Monoclinic CTi2O6 from first principles

CTi2O6 was derived from GeSi2O6 (C2; itself made from SiO2 by substitution) by replacing Ge by C, then replacing Si by Ti.

How was it computed?
Quantum ESPRESSO relaxed the cell in PBEsol, with GBRV 1.5 ultrasoft PBEsol pseudopotentials, cutoffs of 45 Ry for the orbitals and 360 Ry for the density, and Gaussian smearing of 0.02 eV. That geometry also served for mBJ (VASP). A copy was also relaxed with the machine-learned potential MACE-MPA-0+D3(BJ).

Computing times, on virtual CPUs of a shared server
Method | k-points | One run
PBEsol (Quantum ESPRESSO) | 6×6×5 | 2.2 min on 2 CPUs
mBJ (VASP) | 6×6×5 | not given
MACE-MPA-0+D3(BJ) | n/a | under 1 s on 1 CPU
One run is the wall time to compute the 9-atom cell from scratch, at fixed geometry with those k-points, plus any analysis of its bands, orbitals and charges, which differs between methods.

The formation energy's elemental references include diamond-cubic C.

Where are the atoms?
The crystal is monoclinic (C2). Its primitive cell in fractional coordinates:
a, b, c = 4.934, 4.934, 5.426 Å; α, β, γ = 92.9°, 92.9°, 66.4°
O 0.8357 0.7909 0.5008
O 0.4733 0.7937 0.0593
O 0.669 0.3943 0.7998
O 0.6057 0.331 0.2002
O 0.2063 0.5267 0.9407
O 0.2091 0.1643 0.4992
Ti 0.9783 0.4673 0.6882
Ti 0.5327 0.0217 0.3118
C 0.49 0.51 0

What does the calculation predict?
Method | Band gap (eV) | Formation energy (eV/atom) | Volume per atom (Å³) | Bulk modulus (GPa)
PBEsol | 3.24 | −2.384 | 13.42 | n/a
mBJ | 4.12 | n/a | n/a | n/a
MACE-MPA-0+D3(BJ) | n/a | −2.439 | 13.35 | 35

In PBEsol the gap is nearly direct; the valence edge is mainly O p; the conduction edge is mainly Ti d. Local-orbital revPBE in the program SIESTA disagrees on the volume per atom, giving 14.43 Å³.

What is known of its stability?
At 0 K, MACE-MPA-0+D3(BJ) finds a vibration that is very soft or unstable.